Crystal record: Mg3ZnSe4O12 (P-1)

Mg3ZnSe4O12 was modelled from CdSeO3 (Pnma) by replacing 25% of the Cd by Zn in an ordered pattern, then replacing Cd by Mg.

Method
Quantum ESPRESSO relaxed the cell in PBEsol, with GBRV 1.5 ultrasoft PBEsol pseudopotentials, cutoffs of 45 Ry for the orbitals and 360 Ry for the density, and Gaussian smearing of 0.02 eV. That geometry also served for the hybrid HSE06@PBE (GPAW). A copy was also relaxed with the machine-learned potential SevenNet-l3i5.

Computing times, on virtual CPUs of a shared server
Method | k-points | One run
PBEsol (Quantum ESPRESSO) | 3×3×4 | 3.1 min on 6 CPUs
mBJ (VASP) | 3×3×4 | not given
HSE06@PBE (GPAW) | 2×2×2 | not given
SevenNet-l3i5 | n/a | 1.6 s on 1 CPU
One run is the wall time to compute the 20-atom cell from scratch, at fixed geometry with those k-points, plus any analysis of its bands, orbitals and charges, which differs between methods.

Structure
data_Mg3ZnSe4O12
_symmetry_space_group_name_H-M 'P-1'
_symmetry_Int_Tables_number 2
_cell_length_a 5.023
_cell_length_b 5.892
_cell_length_c 7.618
_cell_angle_alpha 89.88
_cell_angle_beta 89.91
_cell_angle_gamma 89.88
loop_
_atom_site_label
_atom_site_fract_x
_atom_site_fract_y
_atom_site_fract_z
O1 0.3618 0.1835 0.4236
O2 0.1401 0.6811 0.4241
O3 0.1415 0.6808 0.0786
O4 0.3577 0.1807 0.0786
O5 0.8206 0.0732 0.2481
O6 0.3216 0.4279 0.7503
Se1 0.4819 0.0174 0.2514
Se2 0.0167 0.5172 0.2509
Zn1 0 0 0.5
Mg1 0.5 0.5 0.5
Mg2 0.5 0.5 0
Mg3 0 0 0

Properties
Property | PBEsol | HSE06@PBE | SevenNet-l3i5
Band gap (eV) | 3.76 | 5.26 | n/a
Formation energy (eV/atom) | −1.560 | n/a | −1.466
Volume per atom (Å³) | 11.27 | n/a | 11.84
Bulk modulus (GPa) | n/a | n/a | 83

In PBEsol the gap is indirect; the valence edge is mainly O p; the conduction edge is mainly Se p and O p.

Stability
At 0 K, SevenNet-l3i5 finds no imaginary vibration in a supercell of 80 atoms.